Mg2LaSc3Zr2O2 (Fmmm)

Mg2LaSc3Zr2O2 was modelled from MgSc2ZrO (P4/mmm) by replacing 25% of the Sc by La in an ordered pattern.

We optimised the atoms and lattice with plane-wave r2SCAN, keeping the symmetry. For comparison we relaxed it with PBEsol and the machine-learned potential MACE-MPA-0.

Computing times, on virtual CPUs of a shared Intel Xeon server
Method | k-points | One run
r2SCAN | 7×7×7 | 5.8 min on 2 CPUs
PBEsol | 7×7×7 | 3.5 min on 1 CPU
MACE-MPA-0 | n/a | under 1 s on 1 CPU
One run is the wall time to compute the 10-atom cell from scratch, at fixed geometry with those k-points, plus any analysis of its bands, orbitals and charges, which differs between methods.

The density of states is a broadened average over interpolated bands, and can be 20% or more from the value at the Fermi level itself.

Formation energy (eV/atom): r2SCAN gives −1.226, PBEsol gives −1.189, MACE-MPA-0 gives −1.175
Volume per atom (Å³): r2SCAN gives 19.25, PBEsol gives 18.66, MACE-MPA-0 gives 19.75
Bulk modulus (GPa): PBEsol gives 93, MACE-MPA-0 gives 99
Density of states within 0.4 eV of E_F (states/eV per atom): r2SCAN gives 0.59, PBEsol gives 0.65
Shear modulus (GPa): PBEsol gives 56, MACE-MPA-0 gives 51
Debye temperature from elasticity (K): PBEsol gives 425, MACE-MPA-0 gives 412

It has no band gap in r2SCAN, and the states at the Fermi level are mainly Sc d and Zr d.

At 0 K, r2SCAN finds no imaginary vibration at the zone centre.

The crystal is orthorhombic (Fmmm). Its primitive cell in extended XYZ format, in Å:
10
Lattice="-4.7343 4.4317 0 -4.7343 -4.4317 0 4.7343 0 4.587" pbc="T T T"
O -2.138 -2.216 2.294
O -2.597 2.216 2.294
Mg 0 0 0
Mg -4.734 0 0
La 0 2.216 2.294
Sc 0 -2.216 2.294
Sc 2.367 0 2.294
Sc -2.367 0 2.294
Zr -2.367 -2.216 0
Zr -2.367 2.216 0